Relaxed structures: CdSe

In CdSe, every Cd atom was replaced by Mg, Zn, Hg or Pb. Each began in the structure of CdSe, and the atoms and the lattice relaxed within its symmetry.

CdSe (P3121), relaxed in r2SCAN:
{"group": "P3_121", "cell": {"a": 4.227, "c": 9.912}, "sites": [["Cd", "3a", 0, 0.476, "2/3"], ["Se", "3b", 0, 0.488, "1/6"]]}

CdSe (P3121), relaxed in PBEsol:
{"group": "P3_121", "cell": {"a": 4.206, "c": 9.754}, "sites": [["Cd", "3a", 0, 0.4817, "2/3"], ["Se", "3b", 0, 0.4905, "1/6"]]}

CdSe (P3121), relaxed in HSEsol:
{"group": "P3_121", "cell": {"a": 4.189, "c": 9.755}, "sites": [["Cd", "3a", 0, 0.4868, "2/3"], ["Se", "3b", 0, 0.4934, "1/6"]]}

MgSe (started in Fm-3m), relaxed in HSEsol:
{"group": "R-3m", "cell": {"a": 3.841, "c": 9.4}, "sites": [["Mg", "3b", 0, 0, 0.5], ["Se", "3a", 0, 0, 0]]}

ZnSe (P6422), relaxed in r2SCAN:
{"group": "P6_422", "cell": {"a": 3.965, "c": 9.085}, "sites": [["Se", "3d", 0, 0.5, "5/6"], ["Zn", "3c", 0, 0.5, "1/3"]]}

ZnSe (P6422), relaxed in HSE06:
{"group": "P6_422", "cell": {"a": 3.982, "c": 9.117}, "sites": [["Se", "3d", 0, 0.5, "5/6"], ["Zn", "3c", 0, 0.5, "1/3"]]}

ZnSe (P6422), relaxed in HSEsol:
{"group": "P6_422", "cell": {"a": 3.937, "c": 8.998}, "sites": [["Se", "3d", 0, 0.5, "5/6"], ["Zn", "3c", 0, 0.5, "1/3"]]}

HgSe (P3121), relaxed in HSE06:
{"group": "P3_121", "cell": {"a": 4.536, "c": 9.933}, "sites": [["Hg", "3a", 0, 0.2554, "2/3"], ["Se", "3b", 0, 0.5285, "1/6"]]}

HgSe (P3121), relaxed in HSEsol:
{"group": "P3_121", "cell": {"a": 4.292, "c": 9.678}, "sites": [["Hg", "3a", 0, 0.3105, "2/3"], ["Se", "3b", 0, 0.4887, "1/6"]]}

HgSe (P3121), held on the lattice of CdSe, relaxed in r2SCAN:
{"group": "P3_121", "cell": {"a": 4.209, "c": 9.909}, "sites": [["Hg", "3a", 0, 0.3117, "2/3"], ["Se", "3b", 0, 0.4779, "1/6"]]}

HgSe (P3121), held on the lattice of CdSe, relaxed in PBEsol:
{"group": "P3_121", "cell": {"a": 4.164, "c": 9.752}, "sites": [["Hg", "3a", 0, 0.3335, "2/3"], ["Se", "3b", 0, 0.4619, "1/6"]]}

HgSe (P3121), held on the lattice of CdSe, relaxed in HSE06:
{"group": "P3_121", "cell": {"a": 4.244, "c": 9.889}, "sites": [["Hg", "3a", 0, 0.3104, "2/3"], ["Se", "3b", 0, 0.4859, "1/6"]]}

HgSe (P3121), held on the lattice of CdSe, relaxed in HSEsol:
{"group": "P3_121", "cell": {"a": 4.188, "c": 9.76}, "sites": [["Hg", "3a", 0, 0.3259, "2/3"], ["Se", "3b", 0, 0.4764, "1/6"]]}
